Computed properties of ZnCdVN3 (Cm)

ZnCdVN3 was modelled from Zn2TaN3 (Cmc21) by making a 2 + 2 superlattice of Zn and Cd (001) planes ({0001} on the underlying hexagonal axes), then replacing Ta by V.

VASP relaxed the cell in r2SCAN, with PBE PAW potentials (N, V_sv, Zn, Cd), a 520 eV cutoff, Gaussian smearing of 0.02 eV. That geometry also served for the hybrid HSE06 (VASP). A copy was also relaxed with PBEsol (VASP).

Computing times, on virtual CPUs of a shared Intel Xeon server
Method | k-points | One run
r2SCAN (VASP) | 4×4×2 | 5.4 min on 16 CPUs
PBEsol (VASP) | 4×4×2 | 2.6 min on 6 CPUs
r2SCAN-L (VASP) | 4×4×2 | 3.2 min on 12 CPUs
LAK (VASP) | 4×4×2 | 8 min on 12 CPUs
HSE06 (VASP) | 3×3×1 | 8.1 min on 16 CPUs
One run is the wall time to compute the 24-atom cell from scratch, at fixed geometry with those k-points, plus any analysis of its bands, orbitals and charges, which differs between methods.

Optical values are for the mean permittivity over polarisations, from direct transitions, broadened by 0.1 eV or more, and lack excitons, local fields and phonons. They have a k-mesh of their own (6×6×4), which can leave them a few per cent off. For HSE06 they come from the transitions of r2SCAN, all moved by the difference between the direct gaps, which can jump by a few tenths of an eV where that gap changes its k-point or its bands. The onset of absorption is not the band gap. In tests on known crystals, it was typically 23% too low in PBEsol and 8% too low in r2SCAN, but 9% too high with the hybrid HSE06.

Method | Band gap (eV) | Formation energy (eV/atom) | Volume per atom (Å³) | Onset of strong absorption (10 per μm), in eV
r2SCAN | 1.49 | −0.449 | 12.81 | 2.27
HSE06 | 2.33 | n/a | n/a | 3.05
PBEsol | 1.19 | −0.341 | 12.61 | 1.99

In r2SCAN the gap is indirect; the valence edge is mainly N p; the conduction edge is mainly V d.

At 0 K, the machine-learned potential SevenNet-0+D3(BJ) finds no imaginary vibration at the zone centre.

The crystal is monoclinic, Cm (No. 8), with a = 5.748 Å, b = 9.853 Å, c = 10.859 Å, β = 90.4°. Its sites are N 2a (0.362, 0, 0.9228), 2a (0.375, 0, 0.4068), 2a (0.627, 0, 0.6767), 2a (0.635, 0, 0.1558), 4b (0.171, 0.151, 0.7157), 4b (0.201, 0.143, 0.1748), 4b (0.319, 0.349, 0.9437), 4b (0.306, 0.357, 0.4492); Cd 4b (0.171, 0.160, 0.5108), 4b (0.346, 0.334, 0.2462); Zn 4b (0.165, 0.168, 0.9892), 4b (0.323, 0.336, 0.7560); V 2a (0.332, 0, 0.7529), 2a (0.348, 0, 0.2323), 2a (0.666, 0, 0.9875), 2a (0.651, 0, 0.4989).